Relaxed structures: Ni2AuInSb

In Ni2AuInSb, one Sb atom in 6 was replaced by Sn or Bi. All runs used one cell of 30 atoms, in which the atoms and the lattice relaxed.

Ni2AuInSb (P3m1), relaxed in BEEF-vdW (VASP):
{"group": "P3m1", "cell": {"a": 4.323, "c": 5.543}, "sites": [["Au", "1c", "2/3", "1/3", 0.7749], ["In", "1a", 0, 0, 0.0152], ["Ni", "1a", 0, 0, 0.5078], ["Ni", "1c", "2/3", "1/3", 0.2711], ["Sb", "1b", "1/3", "2/3", 0.4309]]}

Ni2AuInSb (P3m1), relaxed in r2SCAN+SOC (our DFT code):
{"group": "P3m1", "cell": {"a": 4.249, "c": 5.415}, "sites": [["Au", "1c", "2/3", "1/3", 0.2259], ["In", "1a", 0, 0, 0.9863], ["Ni", "1a", 0, 0, 0.4928], ["Ni", "1c", "2/3", "1/3", 0.7294], ["Sb", "1b", "1/3", "2/3", 0.5656]]}

Sn substituting for Sb in Ni2AuInSb (P3m1), 1 in 6, relaxed in r2SCAN (our DFT code):
{"group": "P31m", "cell": {"a": 7.371, "c": 10.818}, "sites": [["Au", "3c", 0, 0.6608, 0.3879], ["Au", "3c", 0, 0.6712, 0.8858], ["In", "3c", 0, 0.3263, 0.5083], ["In", "3c", 0, 0.3363, 0.0063], ["Ni", "3c", 0, 0.3324, 0.2532], ["Ni", "3c", 0, 0.338, 0.7541], ["Ni", "3c", 0, 0.6657, 0.6354], ["Ni", "3c", 0, 0.6665, 0.1354], ["Sb", "1a", 0, 0, 0.2156], ["Sb", "2b", "1/3", "2/3", 0.217], ["Sb", "2b", "1/3", "2/3", 0.7143], ["Sn", "1a", 0, 0, 0.7224]]}

Sn substituting for Sb in Ni2AuInSb (P3m1), 1 in 6, relaxed in PBEsol (our DFT code):
{"group": "P31m", "cell": {"a": 7.341, "c": 10.726}, "sites": [["Au", "3c", 0, 0.3298, 0.8849], ["Au", "3c", 0, 0.3386, 0.3866], ["In", "3c", 0, 0.6644, 0.0065], ["In", "3c", 0, 0.6731, 0.5083], ["Ni", "3c", 0, 0.3333, 0.1348], ["Ni", "3c", 0, 0.3344, 0.6349], ["Ni", "3c", 0, 0.6622, 0.7548], ["Ni", "3c", 0, 0.6675, 0.2543], ["Sb", "1a", 0, 0, 0.2166], ["Sb", "2b", "1/3", "2/3", 0.2176], ["Sb", "2b", "1/3", "2/3", 0.715], ["Sn", "1a", 0, 0, 0.7228]]}

Sn substituting for Sb in Ni2AuInSb (P3m1), 1 in 6, relaxed in BEEF-vdW (VASP):
{"group": "P31m", "cell": {"a": 7.499, "c": 11.042}, "sites": [["Au", "3c", 0, 0.6605, 0.3879], ["Au", "3c", 0, 0.6713, 0.886], ["In", "3c", 0, 0.3261, 0.5088], ["In", "3c", 0, 0.3365, 0.0069], ["Ni", "3c", 0, 0.3324, 0.2539], ["Ni", "3c", 0, 0.3383, 0.7545], ["Ni", "3c", 0, 0.6654, 0.6354], ["Ni", "3c", 0, 0.6668, 0.1354], ["Sb", "1a", 0, 0, 0.2146], ["Sb", "2b", "1/3", "2/3", 0.2158], ["Sb", "2b", "1/3", "2/3", 0.7132], ["Sn", "1a", 0, 0, 0.721]]}

Sn substituting for Sb in Ni2AuInSb (P3m1), 1 in 6, relaxed in HSE06 (our DFT code):
{"group": "P31m", "cell": {"a": 7.333, "c": 10.866}, "sites": [["Au", "3c", 0, 0.3292, 0.1157], ["Au", "3c", 0, 0.3385, 0.6136], ["In", "3c", 0, 0.6641, 0.9923], ["In", "3c", 0, 0.6733, 0.4907], ["Ni", "3c", 0, 0.3335, 0.8646], ["Ni", "3c", 0, 0.3354, 0.3653], ["Ni", "3c", 0, 0.6616, 0.2455], ["Ni", "3c", 0, 0.6674, 0.7474], ["Sb", "1a", 0, 0, 0.7832], ["Sb", "2b", "1/3", "2/3", 0.2846], ["Sb", "2b", "1/3", "2/3", 0.7824], ["Sn", "1a", 0, 0, 0.2776]]}

Bi substituting for Sb in Ni2AuInSb (P3m1), 1 in 6, relaxed in r2SCAN (our DFT code):
{"group": "P31m", "cell": {"a": 7.399, "c": 10.847}, "sites": [["Au", "3c", 0, 0.6647, 0.8886], ["Au", "3c", 0, 0.6705, 0.3874], ["Bi", "1a", 0, 0, 0.7157], ["In", "3c", 0, 0.3308, 0.007], ["In", "3c", 0, 0.3358, 0.5061], ["Ni", "3c", 0, 0.3341, 0.2522], ["Ni", "3c", 0, 0.3414, 0.7557], ["Ni", "3c", 0, 0.6569, 0.6334], ["Ni", "3c", 0, 0.6656, 0.1369], ["Sb", "1a", 0, 0, 0.2168], ["Sb", "2b", "1/3", "2/3", 0.2165], ["Sb", "2b", "1/3", "2/3", 0.7161]]}

Bi substituting for Sb in Ni2AuInSb (P3m1), 1 in 6, relaxed in PBEsol (our DFT code):
{"group": "P31m", "cell": {"a": 7.369, "c": 10.749}, "sites": [["Au", "3c", 0, 0.3294, 0.6137], ["Au", "3c", 0, 0.3343, 0.1128], ["Bi", "1a", 0, 0, 0.2849], ["In", "3c", 0, 0.6641, 0.4937], ["In", "3c", 0, 0.6684, 0.9928], ["Ni", "3c", 0, 0.3347, 0.8637], ["Ni", "3c", 0, 0.3431, 0.3669], ["Ni", "3c", 0, 0.659, 0.2435], ["Ni", "3c", 0, 0.666, 0.7467], ["Sb", "1a", 0, 0, 0.783], ["Sb", "2b", "1/3", "2/3", 0.2829], ["Sb", "2b", "1/3", "2/3", 0.7825]]}

Bi substituting for Sb in Ni2AuInSb (P3m1), 1 in 6, relaxed in BEEF-vdW (VASP):
{"group": "P31m", "cell": {"a": 7.536, "c": 11.064}, "sites": [["Au", "3c", 0, 0.3292, 0.6127], ["Au", "3c", 0, 0.3328, 0.1115], ["Bi", "1a", 0, 0, 0.2859], ["In", "3c", 0, 0.6646, 0.4934], ["In", "3c", 0, 0.6673, 0.9923], ["Ni", "3c", 0, 0.335, 0.8631], ["Ni", "3c", 0, 0.3448, 0.3669], ["Ni", "3c", 0, 0.657, 0.243], ["Ni", "3c", 0, 0.6662, 0.7471], ["Sb", "1a", 0, 0, 0.7859], ["Sb", "2b", "1/3", "2/3", 0.2849], ["Sb", "2b", "1/3", "2/3", 0.7841]]}

Bi substituting for Sb in Ni2AuInSb (P3m1), 1 in 6, relaxed in r2SCAN+SOC (our DFT code):
{"group": "P31m", "cell": {"a": 7.398, "c": 10.818}, "sites": [["Au", "3c", 0, 0.6636, 0.8884], ["Au", "3c", 0, 0.6712, 0.387], ["Bi", "1a", 0, 0, 0.7154], ["In", "3c", 0, 0.3299, 0.0069], ["In", "3c", 0, 0.3365, 0.5057], ["Ni", "3c", 0, 0.3344, 0.2525], ["Ni", "3c", 0, 0.341, 0.7558], ["Ni", "3c", 0, 0.6565, 0.6333], ["Ni", "3c", 0, 0.6656, 0.1366], ["Sb", "1a", 0, 0, 0.2178], ["Sb", "2b", "1/3", "2/3", 0.217], ["Sb", "2b", "1/3", "2/3", 0.717]]}

Bi substituting for Sb in Ni2AuInSb (P3m1), 1 in 6, relaxed in HSE06 (our DFT code):
{"group": "P31m", "cell": {"a": 7.362, "c": 10.884}, "sites": [["Au", "3c", 0, 0.3299, 0.6141], ["Au", "3c", 0, 0.3349, 0.1131], ["Bi", "1a", 0, 0, 0.2832], ["In", "3c", 0, 0.6645, 0.4925], ["In", "3c", 0, 0.6689, 0.9917], ["Ni", "3c", 0, 0.3345, 0.8631], ["Ni", "3c", 0, 0.3425, 0.367], ["Ni", "3c", 0, 0.6589, 0.2442], ["Ni", "3c", 0, 0.6658, 0.7482], ["Sb", "1a", 0, 0, 0.7828], ["Sb", "2b", "1/3", "2/3", 0.2829], ["Sb", "2b", "1/3", "2/3", 0.783]]}
